Relaxed structures: ThZrTiO6

Films of ThZrTiO6 with (010) faces were cut to different thicknesses. Each has the bulk's composition, and bare surfaces. Indices refer to the conventional cell of the ordered crystal (Cm). The in-plane lattice was held at the bulk's, and all atoms relaxed.

The (010) surface of ThZrTiO6 (Cm), 3.9 Å film, relaxed in HSE06:
18
Lattice="9.1338 -0.0459 0 -1.5606 6.9583 0 0 0 14.9403" pbc="T T F"
O 1.387 0.048 5.951
O 7.552 0.067 6.042
O 1.462 4.193 6.514
Zr 1.582 6.349 6.538
O 4.042 1.178 6.713
O 6.132 2.56 6.679
O 3.66 5.753 6.723
Ti 6.031 0.537 6.81
Th 3.792 3.462 7.364
Th 0.006 0.005 7.576
Ti 0.684 4.039 8.13
O -0.127 2.297 8.218
O 7.829 4.634 8.227
O 0.785 6.062 8.262
O 6.809 0.691 8.426
Zr 6.929 2.847 8.403
O 2.205 3.569 8.898
O 5.173 3.505 8.989

The (010) surface of ThZrTiO6 (Cm), 3.9 Å film, relaxed in PBEsol:
18
Lattice="9.0765 0 0 -1.5159 6.9466 0 0 0 14.9403" pbc="T T F"
O 1.369 0.034 5.909
O 7.501 0.13 6.023
O 1.512 4.19 6.502
Zr 1.607 6.346 6.517
O 4.008 1.198 6.712
O 6.076 2.611 6.702
Ti 5.986 0.568 6.829
O 3.69 5.759 6.76
Th 3.79 3.477 7.374
Th 0.01 0.004 7.567
Ti 0.69 4.042 8.111
O -0.09 2.286 8.18
O 7.788 4.671 8.229
O 0.78 6.084 8.238
O 6.808 0.717 8.438
Zr 6.903 2.873 8.423
O 2.205 3.603 8.918
O 5.149 3.507 9.031

The (010) surface of ThZrTiO6 (Cm), 3.9 Å film, relaxed in r2SCAN:
18
Lattice="9.1649 -0.0486 0 -1.5678 6.9722 0 0 0 14.9403" pbc="T T F"
O 1.386 0.055 5.949
O 7.585 0.063 6.042
O 1.461 4.197 6.5
Zr 1.581 6.362 6.528
O 4.056 1.18 6.709
O 6.158 2.566 6.674
O 3.671 5.761 6.72
Ti 6.052 0.534 6.812
Th 3.804 3.466 7.35
Th 0.006 0.005 7.59
Ti 0.685 4.044 8.128
O -0.127 2.299 8.22
O 7.855 4.642 8.232
O 0.792 6.076 8.266
O 6.828 0.687 8.44
Zr 6.948 2.851 8.412
O 2.219 3.574 8.898
O 5.184 3.517 8.991

The (010) surface of ThZrTiO6 (Cm), 5.8 Å film, relaxed in HSE06:
27
Lattice="9.1338 -0.0459 0 -1.5606 6.9583 0 0 0 16.8805" pbc="T T F"
O 3.881 1.267 5.931
O 3.582 5.78 6.14
O 7.58 0.077 6.219
Ti 6.001 0.497 6.566
O 6.033 2.497 6.637
Th 3.806 3.465 6.63
Zr 1.523 6.495 6.634
O -0.338 6.88 6.85
O 1.414 4.342 6.854
O 6.407 0.631 8.44
O -0.282 2.137 8.44
O 2.695 2.792 8.44
Zr 6.851 2.898 8.44
Ti 0.795 3.639 8.44
O 5.04 4.119 8.44
O 8.117 4.467 8.44
Th 7.295 6.724 8.44
O 2.147 6.767 8.44
O 1.414 4.342 10.026
O -0.338 6.88 10.031
O 6.033 2.497 10.243
Zr 1.523 6.495 10.246
Ti 6.001 0.497 10.315
Th 3.806 3.465 10.25
O 7.58 0.077 10.662
O 3.582 5.78 10.741
O 3.881 1.267 10.949

The (010) surface of ThZrTiO6 (Cm), 5.8 Å film, relaxed in PBEsol:
27
Lattice="9.0765 0 0 -1.5159 6.9466 0 0 0 16.8805" pbc="T T F"
O 3.878 1.278 5.931
O 3.604 5.781 6.139
O 7.548 0.111 6.242
Ti 5.946 0.534 6.574
O 6.003 2.539 6.629
Th 3.792 3.486 6.628
Zr 1.55 6.497 6.642
O 1.439 4.344 6.844
O -0.314 6.88 6.855
O 6.349 0.674 8.44
O -0.268 2.126 8.44
O 2.695 2.781 8.44
Zr 6.817 2.938 8.44
Ti 0.814 3.633 8.44
O 5.012 4.157 8.44
O 8.087 4.51 8.44
O 2.201 6.781 8.44
Th 7.251 6.752 8.44
O 1.439 4.344 10.036
O -0.314 6.88 10.025
Zr 1.55 6.497 10.238
Ti 5.946 0.534 10.306
O 6.003 2.539 10.251
Th 3.792 3.486 10.253
O 7.548 0.111 10.639
O 3.604 5.781 10.742
O 3.878 1.278 10.949

The (010) surface of ThZrTiO6 (Cm), 5.8 Å film, relaxed in r2SCAN:
27
Lattice="9.1649 -0.0486 0 -1.5678 6.9722 0 0 0 16.8805" pbc="T T F"
O 3.9 1.268 5.926
O 3.592 5.791 6.131
O 7.608 0.068 6.228
Ti 6.012 0.498 6.564
O 6.058 2.508 6.627
Th 3.824 3.476 6.62
Zr 1.518 6.507 6.632
O 1.42 4.346 6.845
O -0.346 6.902 6.853
O 6.403 0.633 8.44
O -0.288 2.129 8.44
O 2.715 2.788 8.44
Zr 6.877 2.906 8.44
Ti 0.805 3.631 8.44
O 5.066 4.149 8.44
O -1.009 4.521 8.44
Th 7.295 6.72 8.44
O 2.16 6.779 8.44
O 1.42 4.346 10.035
O -0.346 6.902 10.028
Zr 1.518 6.507 10.248
Ti 6.012 0.498 10.317
O 6.058 2.508 10.254
Th 3.824 3.476 10.261
O 7.608 0.068 10.652
O 3.592 5.791 10.75
O 3.9 1.268 10.955

The (010) surface of ThZrTiO6 (Cm), 7.8 Å film, relaxed in HSE06:
36
Lattice="9.1338 -0.0459 0 -1.5606 6.9583 0 0 0 18.8208" pbc="T T F"
O 7.578 0.153 6.252
O 3.993 1.153 6.336
O 1.305 0.017 6.405
O 3.644 5.767 6.41
Zr 1.536 6.295 6.543
O 6.063 2.602 6.611
O 1.425 4.173 6.586
Ti 5.967 0.59 6.704
Th 3.812 3.445 6.875
Th 9.009 -0.023 8.055
O -0.232 2.346 8.261
Ti 0.821 3.864 8.331
O 8.026 4.678 8.29
Zr 6.872 3.042 8.406
O 6.356 0.781 8.485
O 1.389 5.948 8.454
O 2.49 3.052 8.624
O 5.013 3.868 8.694
O 1.226 0.412 10.127
O 6.277 6.508 10.197
O 1.008 4.283 10.336
O 6.736 2.446 10.367
Zr 1.524 6.544 10.415
Ti 6.168 0.362 10.489
O 4.24 1.222 10.531
O 3.555 5.802 10.56
Th 3.661 3.479 10.766
Th -1.535 6.947 11.946
Ti 0.62 4.092 12.116
O 6.772 0.671 12.235
O 0.716 6.104 12.21
Zr 6.884 2.793 12.278
O -0.143 2.311 12.411
O 5.091 3.473 12.416
O 7.779 4.609 12.485
O 2.23 3.655 12.569

The (010) surface of ThZrTiO6 (Cm), 7.8 Å film, relaxed in PBEsol:
36
Lattice="9.0765 0 0 -1.5159 6.9466 0 0 0 18.8208" pbc="T T F"
O 7.551 0.183 6.253
O 3.964 1.179 6.331
O 1.273 0.035 6.4
O 3.666 5.775 6.426
Zr 1.552 6.307 6.545
O 6.034 2.632 6.609
O 1.449 4.181 6.572
Ti 5.933 0.614 6.718
Th 3.802 3.463 6.857
Th 8.948 0.021 8.081
O -0.213 2.335 8.255
Ti 0.834 3.865 8.324
O 7.999 4.716 8.294
Zr 6.839 3.077 8.406
O 6.349 0.811 8.498
O 1.39 5.961 8.456
O 2.501 3.034 8.613
O 4.986 3.911 8.691
O 1.205 0.438 10.13
O 6.281 6.507 10.208
O 1.053 4.284 10.323
O 6.687 2.488 10.365
Zr 1.543 6.551 10.415
Ti 6.131 0.391 10.497
O 4.219 1.242 10.527
O 3.568 5.809 10.566
Th 3.651 3.495 10.74
Th -1.494 6.936 11.964
Ti 0.637 4.088 12.103
O 6.745 0.708 12.248
O 0.738 6.105 12.212
Zr 6.848 2.834 12.275
O -0.114 2.302 12.394
O 5.053 3.508 12.421
O 7.744 4.652 12.49
O 2.255 3.656 12.568

The (010) surface of ThZrTiO6 (Cm), 7.8 Å film, relaxed in r2SCAN:
36
Lattice="9.1649 -0.0486 0 -1.5678 6.9722 0 0 0 18.8208" pbc="T T F"
O 7.61 0.147 6.244
O 4.005 1.157 6.325
O 1.305 0.027 6.397
O 3.656 5.776 6.404
Zr 1.534 6.309 6.533
O 6.087 2.607 6.6
O 1.426 4.177 6.57
Ti 5.987 0.586 6.701
Th 3.825 3.45 6.856
Th 9.036 -0.028 8.059
O -0.238 2.345 8.257
Ti 0.825 3.864 8.326
O 8.059 4.687 8.289
Zr 6.892 3.053 8.405
O 6.376 0.776 8.489
O 1.394 5.963 8.451
O 2.501 3.041 8.615
O 5.029 3.89 8.688
O 1.23 0.428 10.132
O 6.3 6.503 10.206
O 1.009 4.286 10.332
O 6.76 2.453 10.37
Zr 1.525 6.563 10.416
Ti 6.191 0.354 10.495
O 4.261 1.226 10.532
O 3.56 5.807 10.564
Th 3.669 3.482 10.762
Th -1.541 6.961 11.965
Ti 0.621 4.097 12.119
O 0.721 6.118 12.22
O 6.793 0.667 12.251
Zr 6.9 2.799 12.288
O -0.142 2.314 12.417
O 5.103 3.489 12.424
O 7.804 4.619 12.495
O 2.243 3.658 12.577
